Relaxed structures: Nb2BAs

In Nb2BAs, one As atom in 8 was replaced by P, Sn or Sb. All runs used one cell of 32 atoms, in which the atoms and the lattice relaxed.

Nb2BAs (P63/mmc), relaxed in r2SCAN+SOC (our DFT code):
{"group": "P6_3/mmc", "cell": {"a": 3.387, "c": 12.004}, "sites": [["As", "2c", "1/3", "2/3", 0.25], ["B", "2a", 0, 0, 0], ["Nb", "4f", "1/3", "2/3", 0.6005]]}

Nb2BAs (P63/mmc), relaxed in mBEEF (VASP):
{"group": "P6_3/mmc", "cell": {"a": 3.35, "c": 11.953}, "sites": [["As", "2d", "1/3", "2/3", 0.75], ["B", "2a", 0, 0, 0], ["Nb", "4f", "1/3", "2/3", 0.1008]]}

Nb2BAs (P63/mmc), relaxed in HSE06 (our DFT code):
{"group": "P6_3/mmc", "cell": {"a": 3.362, "c": 11.959}, "sites": [["As", "2d", "1/3", "2/3", 0.75], ["B", "2a", 0, 0, 0], ["Nb", "4f", "1/3", "2/3", 0.1006]]}

P substituting for As in Nb2BAs (P63/mmc), 1 in 8, relaxed in r2SCAN (our DFT code):
{"group": "P-6m2", "cell": {"a": 6.765, "c": 11.961}, "sites": [["As", "1f", "2/3", "1/3", 0.5], ["As", "3j", 0.5003, 0.0005, 0], ["As", "3k", 0.1668, 0.3337, 0.5], ["B", "2h", "1/3", "2/3", 0.2476], ["B", "6n", 0.3332, 0.1666, 0.2494], ["Nb", "2g", 0, 0, 0.3503], ["Nb", "2i", "2/3", "1/3", 0.149], ["Nb", "6n", 0.0006, 0.5003, 0.3497], ["Nb", "6n", 0.1642, 0.3283, 0.1471], ["P", "1a", 0, 0, 0]]}

P substituting for As in Nb2BAs (P63/mmc), 1 in 8, relaxed in PBEsol (our DFT code):
{"group": "P-6m2", "cell": {"a": 6.687, "c": 11.946}, "sites": [["As", "1f", "2/3", "1/3", 0.5], ["As", "3j", 0.5003, 0.0006, 0], ["As", "3k", 0.1668, 0.3337, 0.5], ["B", "2h", "1/3", "2/3", 0.2474], ["B", "6n", 0.3331, 0.1666, 0.2494], ["Nb", "2g", 0, 0, 0.3503], ["Nb", "2i", "2/3", "1/3", 0.1489], ["Nb", "6n", 0.0006, 0.5003, 0.3497], ["Nb", "6n", 0.1642, 0.3283, 0.1469], ["P", "1a", 0, 0, 0]]}

P substituting for As in Nb2BAs (P63/mmc), 1 in 8, relaxed in r2SCAN+SOC (our DFT code):
{"group": "P-6m2", "cell": {"a": 6.765, "c": 11.96}, "sites": [["As", "1f", "2/3", "1/3", 0.5], ["As", "3j", 0.5003, 0.0005, 0], ["As", "3k", 0.1668, 0.3337, 0.5], ["B", "2h", "1/3", "2/3", 0.2476], ["B", "6n", 0.3332, 0.1666, 0.2494], ["Nb", "2g", 0, 0, 0.3503], ["Nb", "2i", "2/3", "1/3", 0.149], ["Nb", "6n", 0.0006, 0.5003, 0.3497], ["Nb", "6n", 0.1642, 0.3283, 0.1471], ["P", "1a", 0, 0, 0]]}

P substituting for As in Nb2BAs (P63/mmc), 1 in 8, relaxed in mBEEF (VASP):
{"group": "P-6m2", "cell": {"a": 6.696, "c": 11.908}, "sites": [["As", "1f", "2/3", "1/3", 0.5], ["As", "3j", 0.5003, 0.0005, 0], ["As", "3k", 0.1668, 0.3337, 0.5], ["B", "2h", "1/3", "2/3", 0.2478], ["B", "6n", 0.3331, 0.1666, 0.2494], ["Nb", "2g", 0, 0, 0.3506], ["Nb", "2i", "2/3", "1/3", 0.1487], ["Nb", "6n", 0.0006, 0.5003, 0.3501], ["Nb", "6n", 0.1644, 0.3287, 0.1469], ["P", "1a", 0, 0, 0]]}

P substituting for As in Nb2BAs (P63/mmc), 1 in 8, relaxed in HSE06 (our DFT code):
{"group": "P-6m2", "cell": {"a": 6.716, "c": 11.917}, "sites": [["As", "1f", "2/3", "1/3", 0.5], ["As", "3j", 0.5003, 0.0006, 0], ["As", "3k", 0.1669, 0.3337, 0.5], ["B", "2h", "1/3", "2/3", 0.2476], ["B", "6n", 0.3331, 0.1666, 0.2494], ["Nb", "2g", 0, 0, 0.3503], ["Nb", "2i", "2/3", "1/3", 0.149], ["Nb", "6n", 0.0006, 0.5003, 0.3497], ["Nb", "6n", 0.1642, 0.3285, 0.1471], ["P", "1a", 0, 0, 0]]}

Sn substituting for As in Nb2BAs (P63/mmc), 1 in 8, relaxed in r2SCAN (our DFT code):
{"group": "P-6m2", "cell": {"a": 6.773, "c": 12.158}, "sites": [["As", "1f", "2/3", "1/3", 0.5], ["As", "3j", 0.0012, 0.5006, 0], ["As", "3k", 0.1665, 0.333, 0.5], ["B", "2h", "1/3", "2/3", 0.2553], ["B", "6n", 0.3333, 0.1666, 0.252], ["Nb", "2g", 0, 0, 0.3518], ["Nb", "2i", "2/3", "1/3", 0.1509], ["Nb", "6n", 0.172, 0.344, 0.1557], ["Nb", "6n", 0.501, 0.0021, 0.3529], ["Sn", "1a", 0, 0, 0]]}

Sn substituting for As in Nb2BAs (P63/mmc), 1 in 8, relaxed in PBEsol (our DFT code):
{"group": "P-6m2", "cell": {"a": 6.695, "c": 12.15}, "sites": [["As", "1f", "2/3", "1/3", 0.5], ["As", "3j", 0.0018, 0.5009, 0], ["As", "3k", 0.1665, 0.3331, 0.5], ["B", "2h", "1/3", "2/3", 0.2557], ["B", "6n", 0.3333, 0.1667, 0.252], ["Nb", "2g", 0, 0, 0.3519], ["Nb", "2i", "2/3", "1/3", 0.1508], ["Nb", "6n", 0.172, 0.344, 0.1558], ["Nb", "6n", 0.501, 0.002, 0.353], ["Sn", "1a", 0, 0, 0]]}

Sn substituting for As in Nb2BAs (P63/mmc), 1 in 8, relaxed in r2SCAN+SOC (our DFT code):
{"group": "P-6m2", "cell": {"a": 6.772, "c": 12.162}, "sites": [["As", "1f", "2/3", "1/3", 0.5], ["As", "3j", 0.0012, 0.5006, 0], ["As", "3k", 0.1665, 0.3329, 0.5], ["B", "2h", "1/3", "2/3", 0.2553], ["B", "6n", 0.3333, 0.1666, 0.252], ["Nb", "2g", 0, 0, 0.3518], ["Nb", "2i", "2/3", "1/3", 0.1509], ["Nb", "6n", 0.172, 0.344, 0.1557], ["Nb", "6n", 0.501, 0.002, 0.3529], ["Sn", "1a", 0, 0, 0]]}

Sn substituting for As in Nb2BAs (P63/mmc), 1 in 8, relaxed in mBEEF (VASP):
{"group": "P-6m2", "cell": {"a": 6.706, "c": 12.098}, "sites": [["As", "1f", "2/3", "1/3", 0.5], ["As", "3j", 0.0019, 0.501, 0], ["As", "3k", 0.1664, 0.3329, 0.5], ["B", "2h", "1/3", "2/3", 0.2555], ["B", "6n", 0.3335, 0.1668, 0.252], ["Nb", "2g", 0, 0, 0.3521], ["Nb", "2i", "2/3", "1/3", 0.1504], ["Nb", "6n", 0.172, 0.344, 0.1555], ["Nb", "6n", 0.501, 0.002, 0.3532], ["Sn", "1a", 0, 0, 0]]}

Sn substituting for As in Nb2BAs (P63/mmc), 1 in 8, relaxed in HSE06 (our DFT code):
{"group": "P-6m2", "cell": {"a": 6.727, "c": 12.111}, "sites": [["As", "1f", "2/3", "1/3", 0.5], ["As", "3j", 0.0013, 0.5007, 0], ["As", "3k", 0.1664, 0.3328, 0.5], ["B", "2h", "1/3", "2/3", 0.2553], ["B", "6n", 0.3334, 0.1667, 0.252], ["Nb", "2g", 0, 0, 0.3518], ["Nb", "2i", "2/3", "1/3", 0.1508], ["Nb", "6n", 0.172, 0.3441, 0.1557], ["Nb", "6n", 0.501, 0.0021, 0.3529], ["Sn", "1a", 0, 0, 0]]}

Sb substituting for As in Nb2BAs (P63/mmc), 1 in 8, relaxed in r2SCAN (our DFT code):
{"group": "P-6m2", "cell": {"a": 6.789, "c": 12.109}, "sites": [["As", "1f", "2/3", "1/3", 0.5], ["As", "3j", 0.0006, 0.5003, 0], ["As", "3k", 0.1664, 0.3327, 0.5], ["B", "2h", "1/3", "2/3", 0.2552], ["B", "6n", 0.3336, 0.1668, 0.2516], ["Nb", "2g", 0, 0, 0.3513], ["Nb", "2i", "2/3", "1/3", 0.1509], ["Nb", "6n", 0.1713, 0.3425, 0.1545], ["Nb", "6n", 0.5007, 0.0013, 0.3523], ["Sb", "1a", 0, 0, 0]]}

Sb substituting for As in Nb2BAs (P63/mmc), 1 in 8, relaxed in PBEsol (our DFT code):
{"group": "P-6m2", "cell": {"a": 6.711, "c": 12.095}, "sites": [["As", "1f", "2/3", "1/3", 0.5], ["As", "3j", 0.001, 0.5005, 0], ["As", "3k", 0.1664, 0.3327, 0.5], ["B", "2h", "1/3", "2/3", 0.2554], ["B", "6n", 0.3336, 0.1668, 0.2516], ["Nb", "2g", 0, 0, 0.3515], ["Nb", "2i", "2/3", "1/3", 0.1506], ["Nb", "6n", 0.1712, 0.3425, 0.1545], ["Nb", "6n", 0.5007, 0.0014, 0.3525], ["Sb", "1a", 0, 0, 0]]}

Sb substituting for As in Nb2BAs (P63/mmc), 1 in 8, relaxed in r2SCAN+SOC (our DFT code):
{"group": "P-6m2", "cell": {"a": 6.789, "c": 12.109}, "sites": [["As", "1f", "2/3", "1/3", 0.5], ["As", "3j", 0.0007, 0.5004, 0], ["As", "3k", 0.1664, 0.3327, 0.5], ["B", "2h", "1/3", "2/3", 0.2552], ["B", "6n", 0.3336, 0.1668, 0.2516], ["Nb", "2g", 0, 0, 0.3513], ["Nb", "2i", "2/3", "1/3", 0.1508], ["Nb", "6n", 0.1713, 0.3426, 0.1545], ["Nb", "6n", 0.5007, 0.0014, 0.3523], ["Sb", "1a", 0, 0, 0]]}

Sb substituting for As in Nb2BAs (P63/mmc), 1 in 8, relaxed in mBEEF (VASP):
{"group": "P-6m2", "cell": {"a": 6.719, "c": 12.051}, "sites": [["As", "1f", "2/3", "1/3", 0.5], ["As", "3j", 0.001, 0.5005, 0], ["As", "3k", 0.1663, 0.3326, 0.5], ["B", "2h", "1/3", "2/3", 0.2551], ["B", "6n", 0.3337, 0.1669, 0.2516], ["Nb", "2g", 0, 0, 0.3516], ["Nb", "2i", "2/3", "1/3", 0.1504], ["Nb", "6n", 0.1712, 0.3423, 0.1541], ["Nb", "6n", 0.5006, 0.0012, 0.3526], ["Sb", "1a", 0, 0, 0]]}

Sb substituting for As in Nb2BAs (P63/mmc), 1 in 8, relaxed in HSE06 (our DFT code):
{"group": "P-6m2", "cell": {"a": 6.74, "c": 12.066}, "sites": [["As", "1f", "2/3", "1/3", 0.5], ["As", "3j", 0.0009, 0.5004, 0], ["As", "3k", 0.1663, 0.3326, 0.5], ["B", "2h", "1/3", "2/3", 0.2551], ["B", "6n", 0.3338, 0.1669, 0.2515], ["Nb", "2g", 0, 0, 0.3513], ["Nb", "2i", "2/3", "1/3", 0.1506], ["Nb", "6n", 0.1711, 0.3423, 0.1544], ["Nb", "6n", 0.5006, 0.0012, 0.3523], ["Sb", "1a", 0, 0, 0]]}
